Relaxed structures: Ti2SSeTe2

In Ti2SSeTe2, every Ti atom was replaced by Ge or Mo. Each began in the structure of Ti2SSeTe2, and the atoms and the lattice relaxed within its symmetry.

Ti2SSeTe2 (Pm), relaxed in r2SCAN+rVV10 (our DFT code):
{"group": "Pm", "cell": {"a": 6.277, "b": 3.621, "c": 6.382, "beta": 90.1}, "sites": [["S", "1a", 0.334, 0, 0.2202], ["Se", "1b", 0.8338, 0.5, 0.2455], ["Te", "1a", 0.9995, 0, 0.7423], ["Te", "1b", 0.4993, 0.5, 0.7363], ["Ti", "1a", 0.6616, 0, 0.0264], ["Ti", "1b", 0.1718, 0.5, 0.0293]]}

Ti2SSeTe2 (Pm), relaxed in optB88-vdW (CP2K):
{"group": "Pm", "cell": {"a": 6.341, "b": 3.657, "c": 6.416, "beta": 90.14}, "sites": [["S", "1a", 0.3342, 0, 0.2207], ["Se", "1b", 0.8339, 0.5, 0.2464], ["Te", "1a", 0.9995, 0, 0.7419], ["Te", "1b", 0.4988, 0.5, 0.7351], ["Ti", "1a", 0.6609, 0, 0.0262], ["Ti", "1b", 0.1726, 0.5, 0.0296]]}

Ge2SSeTe2 (Pm), relaxed in rVV10 (our DFT code):
{"group": "Pm", "cell": {"a": 6.246, "b": 3.922, "c": 7.608, "beta": 107.29}, "sites": [["Ge", "1a", 0.6217, 0, 0.0555], ["Ge", "1b", 0.1469, 0.5, 0.0778], ["S", "1a", 0.3576, 0, 0.2525], ["Se", "1b", 0.8626, 0.5, 0.2517], ["Te", "1a", 0.9285, 0, 0.7501], ["Te", "1b", 0.5827, 0.5, 0.6123]]}

Mo2SSeTe2 (Pm), relaxed in r2SCAN+rVV10 (our DFT code):
{"group": "Pm", "cell": {"a": 6.148, "b": 3.354, "c": 6.649, "beta": 91.3}, "sites": [["Mo", "1a", 0.3963, 0, 0.0048], ["Mo", "1b", 0.7656, 0.5, 0.0297], ["S", "1a", 0.674, 0, 0.2673], ["Se", "1b", 0.1627, 0.5, 0.2141], ["Te", "1a", 0.0079, 0, 0.7777], ["Te", "1b", 0.4934, 0.5, 0.7064]]}

Mo2SSeTe2 (Pm), relaxed in rVV10 (our DFT code):
{"group": "Pm", "cell": {"a": 6.259, "b": 3.41, "c": 6.584, "beta": 91.33}, "sites": [["Mo", "1a", 0.3967, 0, 0.0059], ["Mo", "1b", 0.7655, 0.5, 0.0303], ["S", "1a", 0.6753, 0, 0.2725], ["Se", "1b", 0.1622, 0.5, 0.2194], ["Te", "1a", 0.0076, 0, 0.7724], ["Te", "1b", 0.4927, 0.5, 0.6996]]}

Mo2SSeTe2 (Pm), relaxed in optB88-vdW (CP2K):
{"group": "Pm", "cell": {"a": 6.239, "b": 3.429, "c": 6.659, "beta": 91.34}, "sites": [["Mo", "1a", 0.3976, 0, 0.0054], ["Mo", "1b", 0.7647, 0.5, 0.0299], ["S", "1a", 0.6764, 0, 0.2698], ["Se", "1b", 0.1644, 0.5, 0.2183], ["Te", "1a", 0.0055, 0, 0.7755], ["Te", "1b", 0.4913, 0.5, 0.7012]]}

Mo2SSeTe2 (Pm), held on the lattice of Ti2SSeTe2, relaxed in r2SCAN+rVV10 (our DFT code):
{"group": "Pm", "cell": {"a": 6.276, "b": 3.622, "c": 6.383, "beta": 90.09}, "sites": [["Mo", "1a", 0.602, 0, 0.0056], ["Mo", "1b", 0.2357, 0.5, 0.031], ["S", "1a", 0.3264, 0, 0.2662], ["Se", "1b", 0.8381, 0.5, 0.211], ["Te", "1a", 0.9928, 0, 0.7805], ["Te", "1b", 0.5049, 0.5, 0.7056]]}

Mo2SSeTe2 (Pm), held on the lattice of Ti2SSeTe2, relaxed in rVV10 (our DFT code):
{"group": "Pm", "cell": {"a": 6.348, "b": 3.657, "c": 6.384, "beta": 90.09}, "sites": [["Mo", "1a", 0.6014, 0, 0.0061], ["Mo", "1b", 0.236, 0.5, 0.0317], ["S", "1a", 0.3254, 0, 0.2702], ["Se", "1b", 0.8392, 0.5, 0.2164], ["Te", "1a", 0.9922, 0, 0.7753], ["Te", "1b", 0.5057, 0.5, 0.7002]]}
